Relaxed structures: Sn8Ge7Si

In Sn8Ge7Si, one Sn atom in 16 (site 3 of 8) was replaced by Al, As or Pb. All runs used one cell of 32 atoms, in which the atoms and the lattice relaxed.

Sn8Ge7Si (P1), relaxed in r2SCAN (our DFT code):
32
Lattice="-0.0003 8.6232 0.0002 1.9074 4.3114 -7.2543 -14.674 2.1564 0.0044" pbc="T T T"
Sn -11.3 6.467 -6.824
Sn -11.301 10.779 -6.824
Sn -3.575 8.624 -6.004
Sn -3.575 12.935 -6.004
Ge -7.181 6.467 -5.797
Ge -7.181 10.779 -5.797
Ge -0.959 4.313 -5.379
Ge -10.66 8.623 -5.424
Ge -0.959 8.624 -5.379
Ge -10.66 12.934 -5.424
Si -4.817 6.468 -5.193
Si -4.817 10.779 -5.193
Ge -8.25 4.311 -4.783
Ge -8.25 8.623 -4.783
Sn -0.245 6.468 -4.045
Sn -0.245 10.78 -4.044
Sn -12.197 4.311 -3.256
Sn -12.197 8.623 -3.256
Sn -4.553 6.468 -2.643
Sn -4.554 10.78 -2.643
Ge -8.336 4.312 -2.189
Ge -8.336 8.623 -2.188
Sn -1.878 2.156 -1.816
Ge -11.744 6.467 -1.779
Sn -1.878 6.468 -1.816
Ge -11.744 10.779 -1.779
Sn -5.819 4.312 -1.507
Sn -5.819 8.624 -1.507
Ge -9.329 2.156 -1.152
Ge -9.329 6.467 -1.152
Sn -1.291 4.312 -0.208
Sn -1.291 8.624 -0.208

Sn8Ge7Si (P1), relaxed in PBEsol (our DFT code):
32
Lattice="-0.0003 8.5806 -0.0006 1.9045 4.2908 -7.2375 -14.6441 2.1457 0.0063" pbc="T T T"
Sn -11.287 6.435 -6.807
Sn -11.287 10.725 -6.807
Sn -3.566 8.582 -5.986
Sn -3.566 12.872 -5.987
Ge -7.168 6.436 -5.787
Ge -7.169 10.726 -5.788
Ge -0.961 4.292 -5.36
Ge -10.632 8.58 -5.413
Ge -0.962 8.582 -5.361
Ge -10.632 12.87 -5.413
Si -4.813 6.437 -5.188
Si -4.813 10.727 -5.188
Ge -8.221 4.29 -4.771
Ge -8.221 8.581 -4.772
Sn -0.222 6.437 -4.035
Sn -0.222 10.727 -4.035
Sn -12.159 4.29 -3.248
Sn -12.159 8.58 -3.249
Sn -4.541 6.437 -2.644
Sn -4.541 10.727 -2.644
Ge -8.331 4.29 -2.183
Ge -8.331 8.58 -2.184
Sn -1.872 2.146 -1.824
Ge -11.725 6.435 -1.767
Sn -1.872 6.436 -1.824
Ge -11.725 10.725 -1.767
Sn -5.817 4.292 -1.499
Sn -5.817 8.582 -1.499
Ge -9.311 2.145 -1.139
Ge -9.311 6.435 -1.139
Sn -1.292 4.291 -0.201
Sn -1.292 8.581 -0.201

Sn8Ge7Si (P1), relaxed in LDA (CP2K):
32
Lattice="-0.0001 8.4624 -0.0001 1.8723 4.2313 -7.1143 -14.3902 2.1158 0.0077" pbc="T T T"
Sn -11.092 6.346 -6.696
Sn -11.092 10.578 -6.696
Sn -3.499 8.463 -5.892
Sn -3.499 12.694 -5.892
Ge -7.045 6.347 -5.684
Ge -7.045 10.578 -5.684
Ge -0.929 4.232 -5.277
Ge -10.465 8.462 -5.321
Ge -0.929 8.463 -5.278
Ge -10.465 12.693 -5.321
Si -4.715 6.347 -5.085
Si -4.715 10.579 -5.085
Ge -8.091 4.231 -4.69
Ge -8.091 8.462 -4.69
Sn -0.239 6.347 -3.96
Sn -0.239 10.578 -3.96
Sn -11.971 4.231 -3.192
Sn -11.971 8.462 -3.192
Sn -4.461 6.348 -2.575
Sn -4.461 10.579 -2.575
Ge -8.171 4.231 -2.143
Ge -8.172 8.462 -2.143
Sn -1.836 2.117 -1.779
Sn -1.836 6.348 -1.78
Ge -11.522 6.346 -1.744
Ge -11.522 10.577 -1.744
Sn -5.698 4.232 -1.475
Sn -5.698 8.463 -1.475
Ge -9.146 2.115 -1.124
Ge -9.146 6.346 -1.124
Sn -1.263 4.232 -0.216
Sn -1.263 8.463 -0.216

Al substituting for Sn (site 3 of 8) in Sn8Ge7Si (P1), 1 in 16, relaxed in r2SCAN (our DFT code):
32
Lattice="-0.0005 8.5437 0.0019 1.8937 4.2702 -7.2145 -14.6635 2.1368 -0.0197" pbc="T T T"
Sn -11.311 6.41 -6.804
Sn -11.312 10.676 -6.812
Sn -3.603 8.543 -5.962
Al -3.59 4.272 -5.905
Ge -7.162 6.408 -5.78
Ge -7.159 10.677 -5.779
Ge -1.116 4.273 -5.382
Ge -10.637 8.544 -5.402
Ge -10.647 12.812 -5.408
Ge -0.994 8.544 -5.345
Si -4.792 6.333 -5.231
Si -4.79 10.752 -5.231
Ge -8.24 4.269 -4.779
Ge -8.229 8.544 -4.772
Sn -0.245 6.374 -4.053
Sn -0.246 10.713 -4.053
Sn -12.202 4.272 -3.266
Sn -12.201 8.542 -3.264
Sn -4.569 6.469 -2.671
Sn -4.569 10.621 -2.671
Ge -8.311 4.271 -2.192
Ge -8.287 8.544 -2.186
Sn -1.907 2.119 -1.838
Ge -11.72 6.406 -1.784
Sn -1.906 6.426 -1.836
Ge -11.73 10.679 -1.782
Sn -5.791 4.272 -1.517
Sn -5.823 8.545 -1.323
Ge -9.318 2.13 -1.162
Ge -9.312 6.412 -1.16
Sn -1.301 4.271 -0.21
Sn -1.305 8.545 -0.158

Al substituting for Sn (site 3 of 8) in Sn8Ge7Si (P1), 1 in 16, relaxed in PBEsol (our DFT code):
32
Lattice="-0.0002 8.5138 0.0025 1.8888 4.2548 -7.1896 -14.6223 2.1288 -0.019" pbc="T T T"
Sn -11.289 6.387 -6.776
Sn -11.296 10.637 -6.789
Al -3.579 4.258 -5.862
Sn -3.593 8.512 -5.942
Ge -7.146 6.385 -5.764
Ge -7.142 10.639 -5.763
Ge -1.114 4.258 -5.355
Ge -10.603 8.516 -5.385
Ge -10.611 12.763 -5.393
Ge -0.997 8.513 -5.317
Si -4.783 6.314 -5.219
Si -4.779 10.711 -5.22
Ge -8.207 4.252 -4.762
Ge -8.197 8.514 -4.756
Sn -0.226 6.35 -4.04
Sn -0.228 10.676 -4.041
Sn -12.156 4.255 -3.256
Sn -12.155 8.513 -3.25
Sn -4.559 6.46 -2.667
Sn -4.56 10.569 -2.667
Ge -8.286 4.255 -2.184
Ge -8.269 8.514 -2.18
Sn -1.902 2.109 -1.843
Ge -11.692 6.381 -1.773
Sn -1.9 6.407 -1.839
Ge -11.702 10.642 -1.769
Sn -5.764 4.256 -1.517
Sn -5.813 8.514 -1.296
Ge -9.291 2.123 -1.157
Ge -9.285 6.388 -1.155
Sn -1.31 4.255 -0.209
Sn -1.306 8.516 -0.154

Al substituting for Sn (site 3 of 8) in Sn8Ge7Si (P1), 1 in 16, relaxed in LDA (CP2K):
32
Lattice="-0.0001 8.3993 0.0014 1.8604 4.1984 -7.0766 -14.3851 2.1 -0.0145" pbc="T T T"
Sn -11.105 6.301 -6.677
Sn -11.109 10.495 -6.684
Sn -3.528 8.398 -5.85
Al -3.505 4.2 -5.792
Ge -7.03 6.301 -5.665
Ge -7.027 10.495 -5.664
Ge -1.071 4.201 -5.28
Ge -10.45 8.4 -5.3
Ge -10.457 12.595 -5.306
Ge -0.962 8.399 -5.244
Si -4.693 6.23 -5.122
Si -4.69 10.567 -5.122
Ge -8.087 4.196 -4.686
Ge -8.08 8.399 -4.68
Sn -0.238 6.269 -3.967
Sn -0.24 10.53 -3.967
Sn -11.979 4.198 -3.2
Sn -11.979 8.399 -3.196
Sn -4.478 6.357 -2.601
Sn -4.478 10.443 -2.601
Ge -8.147 4.198 -2.145
Ge -8.125 8.399 -2.141
Sn -1.864 2.084 -1.8
Ge -11.505 6.297 -1.75
Sn -1.863 6.316 -1.798
Ge -11.511 10.499 -1.747
Sn -5.669 4.2 -1.484
Sn -5.702 8.4 -1.3
Ge -9.138 2.094 -1.136
Ge -9.135 6.303 -1.134
Sn -1.277 4.199 -0.22
Sn -1.276 8.4 -0.174

As substituting for Sn (site 3 of 8) in Sn8Ge7Si (P1), 1 in 16, relaxed in r2SCAN (our DFT code):
32
Lattice="-0.0014 8.6203 -0.003 1.9042 4.3124 -7.2193 -14.6334 2.1574 0.009" pbc="T T T"
Sn -11.277 6.478 -6.779
Sn -11.25 10.77 -6.778
Sn -3.555 8.624 -5.974
As -3.618 12.935 -5.977
Ge -7.134 6.445 -5.776
Ge -7.137 10.803 -5.777
Ge -1.047 4.313 -5.377
Ge -10.59 8.62 -5.383
Ge -0.951 8.622 -5.357
Ge -10.629 12.939 -5.406
Si -4.767 6.414 -5.19
Si -4.77 10.835 -5.194
Ge -8.221 4.317 -4.76
Ge -8.156 8.621 -4.741
Sn -0.271 6.458 -4.042
Sn -0.271 10.788 -4.045
Sn -12.173 4.326 -3.253
Sn -12.173 8.609 -3.257
Sn -4.523 6.441 -2.617
Sn -4.527 10.807 -2.622
Ge -8.336 4.31 -2.18
Ge -8.316 8.622 -2.145
Sn -1.858 2.16 -1.797
Ge -11.715 6.47 -1.771
Sn -1.851 6.456 -1.789
Ge -11.746 10.776 -1.787
Sn -5.83 4.313 -1.494
Sn -5.792 8.625 -1.462
Ge -9.322 2.157 -1.143
Ge -9.304 6.464 -1.143
Sn -1.265 4.303 -0.196
Sn -1.314 8.624 -0.201

As substituting for Sn (site 3 of 8) in Sn8Ge7Si (P1), 1 in 16, relaxed in PBEsol (our DFT code):
32
Lattice="-0.0013 8.5836 -0.0052 1.8978 4.2959 -7.2015 -14.5888 2.1481 0.0071" pbc="T T T"
Sn -11.256 6.453 -6.76
Sn -11.225 10.724 -6.759
Sn -3.549 8.589 -5.952
As -3.612 12.881 -5.976
Ge -7.113 6.418 -5.768
Ge -7.115 10.76 -5.77
Ge -10.541 8.584 -5.375
Ge -10.589 12.886 -5.401
Ge -1.073 4.294 -5.348
Ge -0.955 8.586 -5.342
Si -4.753 6.381 -5.185
Si -4.756 10.797 -5.189
Ge -8.184 4.3 -4.75
Ge -8.109 8.587 -4.73
Sn -0.252 6.431 -4.036
Sn -0.251 10.742 -4.039
Sn -12.122 8.573 -3.255
Sn -12.122 4.311 -3.247
Sn -4.504 6.408 -2.618
Sn -4.509 10.771 -2.625
Ge -8.327 4.291 -2.18
Ge -8.302 8.586 -2.146
Sn -1.847 2.142 -1.801
Ge -11.686 6.445 -1.763
Sn -1.838 6.432 -1.792
Ge -11.723 10.731 -1.782
Sn -5.826 4.297 -1.483
Sn -5.777 8.591 -1.472
Ge -9.299 2.149 -1.138
Ge -9.276 6.436 -1.138
Sn -1.264 4.281 -0.194
Sn -1.324 8.586 -0.179

As substituting for Sn (site 3 of 8) in Sn8Ge7Si (P1), 1 in 16, relaxed in LDA (CP2K):
32
Lattice="-0.0011 8.4724 -0.0037 1.8677 4.2391 -7.0819 -14.3365 2.1199 0.0126" pbc="T T T"
Sn -11.057 6.367 -6.649
Sn -11.03 10.584 -6.649
Sn -3.474 8.476 -5.87
As -3.525 12.712 -5.861
Ge -6.995 6.334 -5.667
Ge -6.997 10.618 -5.667
Ge -1.006 4.239 -5.272
Ge -10.382 8.472 -5.281
Ge -0.921 8.474 -5.256
Ge -10.424 12.716 -5.308
Si -4.661 6.317 -5.082
Si -4.664 10.635 -5.085
Ge -8.054 4.243 -4.669
Ge -7.984 8.474 -4.65
Sn -0.266 6.35 -3.957
Sn -0.265 10.6 -3.96
Sn -11.934 4.252 -3.188
Sn -11.934 8.461 -3.192
Sn -4.432 10.618 -2.555
Sn -4.429 6.333 -2.55
Ge -8.167 4.235 -2.136
Ge -8.148 8.474 -2.101
Sn -1.815 2.124 -1.758
Sn -1.808 6.345 -1.751
Ge -11.518 10.591 -1.754
Ge -11.487 6.358 -1.738
Sn -5.703 4.238 -1.469
Sn -5.667 8.477 -1.436
Ge -9.134 2.122 -1.12
Ge -9.115 6.352 -1.12
Sn -1.237 4.23 -0.204
Sn -1.285 8.476 -0.213

Pb substituting for Sn (site 3 of 8) in Sn8Ge7Si (P1), 1 in 16, relaxed in r2SCAN (our DFT code):
32
Lattice="-0.0002 8.6413 0.0001 1.9126 4.3205 -7.2659 -14.714 2.1607 0.0043" pbc="T T T"
Sn -11.321 6.478 -6.843
Sn -11.336 10.804 -6.839
Sn -3.588 8.642 -6.015
Pb -3.568 12.963 -6.003
Ge -7.214 6.488 -5.803
Ge -7.216 10.795 -5.804
Ge -0.888 4.322 -5.375
Ge -10.707 8.641 -5.438
Ge -0.963 8.642 -5.389
Ge -10.691 12.961 -5.433
Si -4.857 6.516 -5.189
Si -4.858 10.768 -5.19
Ge -8.276 4.32 -4.791
Ge -8.298 8.642 -4.796
Sn -0.233 6.493 -4.041
Sn -0.232 10.791 -4.042
Sn -12.222 4.314 -3.257
Sn -12.225 8.647 -3.254
Sn -4.567 6.485 -2.647
Sn -4.569 10.799 -2.646
Ge -8.357 4.322 -2.192
Ge -8.37 8.64 -2.199
Sn -1.886 2.162 -1.822
Ge -11.777 6.48 -1.784
Sn -1.888 6.48 -1.824
Ge -11.756 10.802 -1.778
Sn -5.834 4.323 -1.513
Sn -5.85 8.64 -1.54
Ge -9.359 6.48 -1.152
Ge -9.345 2.161 -1.15
Sn -1.298 4.322 -0.211
Sn -1.274 8.64 -0.225

Pb substituting for Sn (site 3 of 8) in Sn8Ge7Si (P1), 1 in 16, relaxed in PBEsol (our DFT code):
32
Lattice="-0.0004 8.6017 -0.0012 1.9087 4.3018 -7.245 -14.6877 2.1511 0.0032" pbc="T T T"
Sn -11.312 6.448 -6.823
Sn -11.329 10.756 -6.822
Pb -3.56 4.303 -5.979
Sn -3.58 8.604 -5.995
Ge -7.206 6.461 -5.79
Ge -7.207 10.745 -5.792
Ge -0.891 4.303 -5.355
Ge -10.686 8.603 -5.428
Ge -0.967 8.603 -5.367
Ge -10.667 12.901 -5.422
Si -4.856 6.49 -5.183
Si -4.856 10.718 -5.184
Ge -8.251 4.301 -4.777
Ge -8.277 8.603 -4.785
Sn -0.21 6.465 -4.03
Sn -0.211 10.742 -4.032
Sn -12.19 4.294 -3.25
Sn -12.19 8.607 -3.246
Sn -4.556 6.459 -2.647
Sn -4.556 10.748 -2.646
Ge -8.35 4.303 -2.185
Ge -8.369 8.6 -2.195
Sn -1.88 2.152 -1.829
Ge -11.761 6.449 -1.774
Sn -1.883 6.449 -1.832
Ge -11.739 10.754 -1.768
Sn -5.83 4.304 -1.507
Sn -5.853 8.602 -1.532
Ge -9.328 2.153 -1.14
Ge -9.343 6.448 -1.142
Sn -1.301 4.303 -0.206
Sn -1.273 8.6 -0.222

Pb substituting for Sn (site 3 of 8) in Sn8Ge7Si (P1), 1 in 16, relaxed in LDA (CP2K):
32
Lattice="-0.0002 8.4756 -0.0003 1.8757 4.238 -7.1216 -14.4184 2.1192 0.0072" pbc="T T T"
Sn -11.108 6.354 -6.708
Sn -11.118 10.596 -6.706
Sn -3.508 8.477 -5.898
Pb -3.493 12.714 -5.894
Ge -7.067 6.362 -5.687
Ge -7.069 10.589 -5.688
Ge -0.881 4.239 -5.275
Ge -10.499 8.475 -5.331
Ge -0.932 8.477 -5.283
Ge -10.488 12.713 -5.327
Si -4.743 6.382 -5.082
Si -4.743 10.571 -5.082
Ge -8.11 4.237 -4.696
Ge -8.126 8.476 -4.699
Sn -0.231 6.365 -3.958
Sn -0.231 10.588 -3.959
Sn -11.99 4.233 -3.192
Sn -11.991 8.479 -3.191
Sn -4.47 6.359 -2.577
Sn -4.471 10.594 -2.577
Ge -8.186 4.238 -2.145
Ge -8.195 8.475 -2.15
Sn -1.841 2.121 -1.784
Sn -1.843 6.356 -1.785
Ge -11.546 6.355 -1.747
Ge -11.532 10.595 -1.744
Sn -5.709 4.239 -1.478
Sn -5.72 8.475 -1.499
Ge -9.158 2.12 -1.123
Ge -9.167 6.355 -1.125
Sn -1.268 4.24 -0.218
Sn -1.252 8.475 -0.229
